Relaxed structures: LiAgAl2Se4

Shear strain was applied to LiAgAl2Se4 between [110] and [001]. The strain is the decrease of the right angle between them, in hundredths of a radian. Indices refer to the conventional cell of the ordered crystal (I-42m). On the tetragonal axes of the simpler crystal in which Li and Ag aren't told apart, [001] is of the type <001> and [110] is of the type <100>. Only the atoms relaxed in the strained cells.

LiAgAl2Se4 (I-42m), +1.8% shear strain between [110] and [001], relaxed in r2SCAN:
{"group": "Cm", "cell": {"a": 7.837, "b": 7.836, "c": 7.257, "beta": 121.64}, "sites": [["Ag", "2a", 0.4951, 0, 0], ["Al", "4b", 0.0011, 0.2501, 0.5], ["Li", "2a", 0.4968, 0.5, 0.0002], ["Se", "2a", 0.1035, 0, 0.7275], ["Se", "2a", 0.1221, 0.5, 0.727], ["Se", "4b", 0.1401, 0.2406, 0.2727]]}

LiAgAl2Se4 (I-42m), +1.8% shear strain between [110] and [001], relaxed in PBEsol:
{"group": "Cm", "cell": {"a": 7.805, "b": 7.805, "c": 7.19, "beta": 121.84}, "sites": [["Ag", "2a", 0.4956, 0, 0.0001], ["Al", "4b", 0.001, 0.25, 0.5], ["Li", "2a", 0.4963, 0.5, 0.0001], ["Se", "2a", 0.1067, 0, 0.7323], ["Se", "2a", 0.1236, 0.5, 0.7311], ["Se", "4b", 0.1378, 0.2412, 0.2682]]}

LiAgAl2Se4 (I-42m), +3.6% shear strain between [110] and [001], relaxed in r2SCAN:
{"group": "Cm", "cell": {"a": 7.838, "b": 7.836, "c": 7.198, "beta": 120.9}, "sites": [["Ag", "2a", 0.4903, 0, 0.0003], ["Al", "4b", 0.0021, 0.2502, 0.4999], ["Li", "2a", 0.4939, 0.5, 0.0005], ["Se", "2a", 0.1029, 0, 0.7278], ["Se", "2a", 0.1212, 0.5, 0.7267], ["Se", "4b", 0.1437, 0.2407, 0.2724]]}

LiAgAl2Se4 (I-42m), +3.6% shear strain between [110] and [001], relaxed in PBEsol:
{"group": "Cm", "cell": {"a": 7.806, "b": 7.805, "c": 7.131, "beta": 121.1}, "sites": [["Ag", "2a", 0.4914, 0, 0.0004], ["Al", "4b", 0.002, 0.25, 0.4999], ["Li", "2a", 0.4928, 0.5, 0.0005], ["Se", "2a", 0.1062, 0, 0.7329], ["Se", "2a", 0.1226, 0.5, 0.7306], ["Se", "4b", 0.1415, 0.2413, 0.2679]]}

LiAgAl2Se4 (I-42m), +5.4% shear strain between [110] and [001], relaxed in r2SCAN:
{"group": "Cm", "cell": {"a": 7.839, "b": 7.836, "c": 7.138, "beta": 120.16}, "sites": [["Ag", "2a", 0.4857, 0, 0.0007], ["Al", "4b", 0.0031, 0.2503, 0.4998], ["Li", "2a", 0.491, 0.5, 0.0012], ["Se", "2a", 0.1023, 0, 0.7281], ["Se", "2a", 0.1203, 0.5, 0.7264], ["Se", "4b", 0.1473, 0.2409, 0.272]]}

LiAgAl2Se4 (I-42m), +5.4% shear strain between [110] and [001], relaxed in PBEsol:
{"group": "Cm", "cell": {"a": 7.808, "b": 7.805, "c": 7.072, "beta": 120.36}, "sites": [["Ag", "2a", 0.4874, 0, 0.0008], ["Al", "4b", 0.0029, 0.2499, 0.4997], ["Li", "2a", 0.4895, 0.5, 0.0011], ["Se", "2a", 0.1059, 0, 0.7336], ["Se", "2a", 0.1216, 0.5, 0.73], ["Se", "4b", 0.1449, 0.2414, 0.2675]]}
